Nb6WIr (Pm-3)

The starting structure is a calculated one from the Alexandria database (agm003767673).

Structure relaxed by r2SCAN in our DFT code. Also run on that structure: the hybrid HSE06 (our DFT code). Relaxed separately: PBEsol (our DFT code).

Computing times, on virtual CPUs of a shared AMD EPYC server
Method | k-points | One run
r2SCAN (our DFT code) | 8×8×8 | 48 s on 1 CPU
PBEsol (our DFT code) | 8×8×8 | 30 s on 1 CPU
mBEEF (VASP) | 8×8×8 | not given
r2SCAN+SOC (our DFT code) | 8×8×8 | 86 s on 4 CPUs
HSE06 (our DFT code) | 7×7×7 | 34 s on 8 CPUs
PBEsol+DMFT (w2dynamics) | 8×8×8 | not given
One run is the wall time to compute the 8-atom cell from scratch, at fixed geometry with those k-points, plus any analysis of its bands, orbitals and charges, which differs between methods. DMFT's k-points and times are for primitive cells, which can have fewer atoms, and one run covers its bands and all the iterations of its loop.

The resistivity is only the part that phonons cause in a perfect, ordered crystal, by the Boltzmann equation with harmonic phonons and no thermal expansion. In tests, half of 74 compounds measured 1.1 to 2 times r2SCAN's value, or 1.2 to 2.1 times PBEsol's, in part from their defects. A quarter measured more, carbides often several times as much, and a few about a third less than was computed. Spin-orbit coupling is left out, and can matter with Ir or W: in tests with Ta, W, Re, Ir and Pt, leaving it out put the resistivity 4 to 36% low. HSE06 tends to make a metal's bands too wide and its moments too large, so a GGA is often nearer to measurement. The density of states is a broadened average over interpolated bands, and can be 20% or more from the value at the Fermi level itself.

Property | Method and value
Formation energy (eV/atom) | r2SCAN gives −0.233, PBEsol gives −0.200
Volume per atom (Å³) | r2SCAN gives 17.38, PBEsol gives 17.00
Resistivity from phonons at 300 K (mean over directions), in μΩ cm | r2SCAN gives 43.6, PBEsol gives 42.5
Bulk modulus (GPa) | PBEsol gives 226
Density of states at E_F (states/eV per atom) | r2SCAN gives 0.84, HSE06 gives 0.66, PBEsol gives 0.90

It has no band gap in r2SCAN, and the states at the Fermi level are mainly Nb d. It has none in HSE06 either. Dynamical mean-field theory (PBEsol+DMFT in w2dynamics; U = 3 eV and J = 0.48 eV on Nb d) describes the paramagnet at 600 K. Such results depend on U and J. The paramagnet is a Fermi liquid. It has a mass enhancement of 1.1 and no large unscreened d moment.

At 0 K, r2SCAN finds no imaginary vibration in a supercell of 64 atoms.

The crystal is cubic (Pm-3). Its primitive cell in extended XYZ format, in Å:
8
Lattice="5.1808 0 0 0 5.1808 0 0 0 5.1808" pbc="T T T"
Nb 1.297 0 2.59
Nb 3.884 0 2.59
Nb 2.59 1.297 0
Nb 2.59 3.884 0
Nb 0 2.59 1.297
Nb 0 2.59 3.884
W 0 0 0
Ir 2.59 2.59 2.59